Relaxed structures: AuAl2

Biaxial strain was applied to AuAl2 in the (111) plane. Positive strain is tensile. The atoms and the rest of the lattice relaxed, so that the only stress is the imposed one.

AuAl2 (Fm-3m), relaxed in optB86b-vdW (VASP):
{"group": "Fm-3m", "cell": {"a": 6.03}, "sites": [["Al", "8c", 0.25, 0.25, 0.25], ["Au", "4a", 0, 0, 0]]}

AuAl2 (Fm-3m), -0.5% biaxial strain in the (111) plane, relaxed in r2SCAN (our DFT code):
{"group": "R-3m", "cell": {"a": 4.229, "c": 10.461}, "sites": [["Al", "6c", 0, 0, 0.2489], ["Au", "3a", 0, 0, 0]]}

AuAl2 (Fm-3m), -0.5% biaxial strain in the (111) plane, relaxed in PBEsol (GPAW):
{"group": "R-3m", "cell": {"a": 4.23, "c": 10.466}, "sites": [["Al", "6c", 0, 0, 0.2488], ["Au", "3a", 0, 0, 0]]}

AuAl2 (Fm-3m), -0.5% biaxial strain in the (111) plane, relaxed in r2SCAN-L (VASP):
{"group": "R-3m", "cell": {"a": 4.235, "c": 10.489}, "sites": [["Al", "6c", 0, 0, 0.2484], ["Au", "3a", 0, 0, 0]]}

AuAl2 (Fm-3m), -0.5% biaxial strain in the (111) plane, relaxed in SCAN (GPAW):
{"group": "R-3m", "cell": {"a": 4.208, "c": 10.402}, "sites": [["Al", "6c", 0, 0, 0.2491], ["Au", "3a", 0, 0, 0]]}

AuAl2 (Fm-3m), -0.5% biaxial strain in the (111) plane, relaxed in HSE06 (our DFT code):
{"group": "R-3m", "cell": {"a": 4.233, "c": 10.484}, "sites": [["Al", "6c", 0, 0, 0.2486], ["Au", "3a", 0, 0, 0]]}

AuAl2 (Fm-3m), -0.5% biaxial strain in the (111) plane, relaxed in HSEsol+SOC (our DFT code):
{"group": "R-3m", "cell": {"a": 4.198, "c": 10.399}, "sites": [["Al", "6c", 0, 0, 0.2486], ["Au", "3a", 0, 0, 0]]}

AuAl2 (Fm-3m), -1% biaxial strain in the (111) plane, relaxed in r2SCAN-L (VASP):
{"group": "R-3m", "cell": {"a": 4.213, "c": 10.544}, "sites": [["Al", "6c", 0, 0, 0.2472], ["Au", "3a", 0, 0, 0]]}

AuAl2 (Fm-3m), -1% biaxial strain in the (111) plane, relaxed in HSE06 (our DFT code):
{"group": "R-3m", "cell": {"a": 4.212, "c": 10.55}, "sites": [["Al", "6c", 0, 0, 0.2474], ["Au", "3a", 0, 0, 0]]}

AuAl2 (Fm-3m), -1% biaxial strain in the (111) plane, relaxed in HSEsol+SOC (our DFT code):
{"group": "R-3m", "cell": {"a": 4.177, "c": 10.457}, "sites": [["Al", "6c", 0, 0, 0.2473], ["Au", "3a", 0, 0, 0]]}

AuAl2 (Fm-3m), -1.5% biaxial strain in the (111) plane, relaxed in r2SCAN (our DFT code):
{"group": "R-3m", "cell": {"a": 4.186, "c": 10.564}, "sites": [["Al", "6c", 0, 0, 0.2467], ["Au", "3a", 0, 0, 0]]}

AuAl2 (Fm-3m), -1.5% biaxial strain in the (111) plane, relaxed in PBEsol (GPAW):
{"group": "R-3m", "cell": {"a": 4.187, "c": 10.572}, "sites": [["Al", "6c", 0, 0, 0.2466], ["Au", "3a", 0, 0, 0]]}

AuAl2 (Fm-3m), -1.5% biaxial strain in the (111) plane, relaxed in optB86b-vdW (VASP):
{"group": "R-3m", "cell": {"a": 4.2, "c": 10.607}, "sites": [["Al", "6c", 0, 0, 0.2465], ["Au", "3a", 0, 0, 0]]}

AuAl2 (Fm-3m), -1.5% biaxial strain in the (111) plane, relaxed in r2SCAN-L (VASP):
{"group": "R-3m", "cell": {"a": 4.192, "c": 10.593}, "sites": [["Al", "6c", 0, 0, 0.2462], ["Au", "3a", 0, 0, 0]]}

AuAl2 (Fm-3m), -1.5% biaxial strain in the (111) plane, relaxed in SCAN (GPAW):
{"group": "R-3m", "cell": {"a": 4.166, "c": 10.498}, "sites": [["Al", "6c", 0, 0, 0.2473], ["Au", "3a", 0, 0, 0]]}

AuAl2 (Fm-3m), -1.5% biaxial strain in the (111) plane, relaxed in HSE06 (our DFT code):
{"group": "R-3m", "cell": {"a": 4.191, "c": 10.608}, "sites": [["Al", "6c", 0, 0, 0.2462], ["Au", "3a", 0, 0, 0]]}

AuAl2 (Fm-3m), -1.5% biaxial strain in the (111) plane, relaxed in HSEsol+SOC (our DFT code):
{"group": "R-3m", "cell": {"a": 4.156, "c": 10.504}, "sites": [["Al", "6c", 0, 0, 0.2463], ["Au", "3a", 0, 0, 0]]}

AuAl2 (Fm-3m), -1.5% biaxial strain in the (111) plane, other dimensions held, relaxed in r2SCAN (our DFT code):
{"group": "R-3m", "cell": {"a": 4.186, "c": 10.41}, "sites": [["Al", "6c", 0, 0, 0.2483], ["Au", "3a", 0, 0, 0]]}

AuAl2 (Fm-3m), -1.5% biaxial strain in the (111) plane, other dimensions held, relaxed in PBEsol (GPAW):
{"group": "R-3m", "cell": {"a": 4.187, "c": 10.412}, "sites": [["Al", "6c", 0, 0, 0.2483], ["Au", "3a", 0, 0, 0]]}

AuAl2 (Fm-3m), -1.5% biaxial strain in the (111) plane, other dimensions held, relaxed in r2SCAN-L (VASP):
{"group": "R-3m", "cell": {"a": 4.192, "c": 10.425}, "sites": [["Al", "6c", 0, 0, 0.248], ["Au", "3a", 0, 0, 0]]}

AuAl2 (Fm-3m), -1.5% biaxial strain in the (111) plane, other dimensions held, relaxed in SCAN (GPAW):
{"group": "R-3m", "cell": {"a": 4.166, "c": 10.359}, "sites": [["Al", "6c", 0, 0, 0.2485], ["Au", "3a", 0, 0, 0]]}

AuAl2 (Fm-3m), -1.5% biaxial strain in the (111) plane, other dimensions held, relaxed in HSE06 (our DFT code):
{"group": "R-3m", "cell": {"a": 4.191, "c": 10.421}, "sites": [["Al", "6c", 0, 0, 0.2482], ["Au", "3a", 0, 0, 0]]}

AuAl2 (Fm-3m), -1.5% biaxial strain in the (111) plane, other dimensions held, relaxed in HSEsol+SOC (our DFT code):
{"group": "R-3m", "cell": {"a": 4.156, "c": 10.334}, "sites": [["Al", "6c", 0, 0, 0.2481], ["Au", "3a", 0, 0, 0]]}
